Computed properties of Y2NBr3 (C2/m)

Y2NBr3 was derived from Y2NCl3 (C2/m) by replacing Cl by Br.

r2SCAN: meta-GGA DFT (our DFT code), gave the structure
HSE06: hybrid DFT (our DFT code), relaxed for itself
PBEsol: plane-wave DFT (our DFT code), relaxed for itself
DD-RSH-CAM+SOC: dielectric-dependent hybrid DFT (our DFT code), at the r2SCAN geometry

Computing times, on virtual CPUs of a shared AMD EPYC server
Method | k-points | One run
r2SCAN (our DFT code) | 7×7×7 | 3.4 min on 2 CPUs
PBEsol (our DFT code) | 7×7×7 | 2.2 min on 1 CPU
r2SCAN+D3(BJ)-ATM (our DFT code) | 7×7×7 | 2 min on 1 CPU
DD-RSH-CAM+SOC (our DFT code) | 4×4×4 | 5.3 min on 12 CPUs
HSE06 (our DFT code) | 4×4×4 | 54 s on 4 CPUs
One run is the wall time to compute the 12-atom cell from scratch, at fixed geometry with those k-points, plus any analysis of its bands, orbitals and charges, which differs between methods. One run of DD-RSH-CAM+SOC (our DFT code) leaves out the run for its permittivity. Semilocal runs correct the energies, forces and stresses of HSE06 (our DFT code) for a coarse k-mesh, and a single run's time leaves them out.

The formation energy's elemental references include the Br2 molecule. DD-RSH-CAM is a range-separated dielectric-dependent hybrid on PBE, with full exact exchange at short range and a share 1/ε∞ at long range. Its range is here the published mean, and isn't fitted. By the cell's electronic permittivity in r2SCAN, 1/ε∞ is 25.6%. The HSE06 k-mesh is coarse, which can put its gap about 0.05 eV off.

Monoclinic, C2/m (No. 12), with a = 17.619 Å, b = 3.866 Å, c = 11.375 Å, β = 123.5°
N 4i (0.0742, 0, 0.6535)
Br 4i (0.1660, 0, 0.0110), 4i (0.2794, 0, 0.3811), 4i (0.5436, 0, 0.2471)
Y 4i (0.0777, 0, 0.4596), 4i (0.3656, 0, 0.2152)

Property | r2SCAN | HSE06 | PBEsol | DD-RSH-CAM+SOC
Band gap (eV) | 2.20 | 2.96 | 1.81 | 3.95
Formation energy (eV/atom) | −2.215 | −2.086 | −2.017 | n/a
Volume per atom (Å³) | 26.92 | 28.83 | 26.03 | n/a
Mean static permittivity | 7.9 | n/a | 8.1 | n/a
Bulk modulus (GPa) | n/a | n/a | 18 | n/a
Harmonic-mean electron mass (m_e) | 1.379 | n/a | 1.396 | n/a
Harmonic-mean hole mass (m_e) | 2.93 | 2.87 | 2.80 | n/a
Mean electronic permittivity | 3.91 | n/a | 4.32 | n/a
Shear modulus (GPa) | n/a | n/a | 12 | n/a

In r2SCAN the gap is indirect; the valence edge is mainly N p; the conduction edge is mainly Y d. Local-orbital LDA in the program CP2K disagrees on the volume per atom, giving 23.89 Å³.

At 0 K, r2SCAN finds no imaginary vibration at the zone centre.